Ti4W2CN (P-3m1)

Ti4W2CN was derived from Ti4Mo2CN (P-3m1; itself made from Ti4Al2CN by substitution) by replacing Mo by W.

r2SCAN: meta-GGA DFT (VASP), gave the structure
PBE: plane-wave DFT (Quantum ESPRESSO), relaxed for itself
SevenNet-0: machine-learned potential, relaxed for itself

Computing times, on virtual CPUs of a shared server
Method | k-points | One run
r2SCAN (VASP) | 14×14×3 | not given
r2SCAN (GPAW) | 14×14×3 | 5.2 min on 8 CPUs
PBE (Quantum ESPRESSO) | 14×14×3 | not given
rSCAN (VASP) | 14×14×3 | not given
SevenNet-0 | n/a | under 1 s on 1 CPU
One run is the wall time to compute the 8-atom cell from scratch, at fixed geometry with those k-points, plus any analysis of its bands, orbitals and charges, which differs between methods.

A machine-learned potential finds that this structure, once disturbed, distorts and gains at least 45 meV per atom. The density of states is a broadened average over interpolated bands, and can be 20% or more from the value at the Fermi level itself. The formation energy's elemental references include diamond-cubic C.

The crystal is trigonal (P-3m1). Its primitive cell in JSON:
{"lattice_angstrom": [[2.927, 0.0, 0.0], [-1.4635, 2.5349, 0.0], [0.0, 0.0, 14.3635]], "species": ["C", "N", "Ti", "Ti", "Ti", "Ti", "W", "W"], "fractional": [[0.0, 0.0, 0.0], [0.0, 0.0, 0.5], [0.6667, 0.3333, 0.4159], [0.3333, 0.6667, 0.5841], [0.3333, 0.6667, 0.9143], [0.6667, 0.3333, 0.0857], [0.6667, 0.3333, 0.7482], [0.3333, 0.6667, 0.2518]]}

Formation energy (eV/atom): r2SCAN gives −0.675, PBE gives −0.602, SevenNet-0 gives −0.720
Volume per atom (Å³): r2SCAN gives 13.32, PBE gives 13.39, SevenNet-0 gives 13.31
Bulk modulus (GPa): SevenNet-0 gives 220
Density of states at E_F (states/eV per atom): r2SCAN gives 0.81, PBE gives 0.89

It has no band gap in r2SCAN, and the states at the Fermi level are mainly Ti d and W d.

At 0 K, SevenNet-0 finds no imaginary vibration in a supercell of 32 atoms.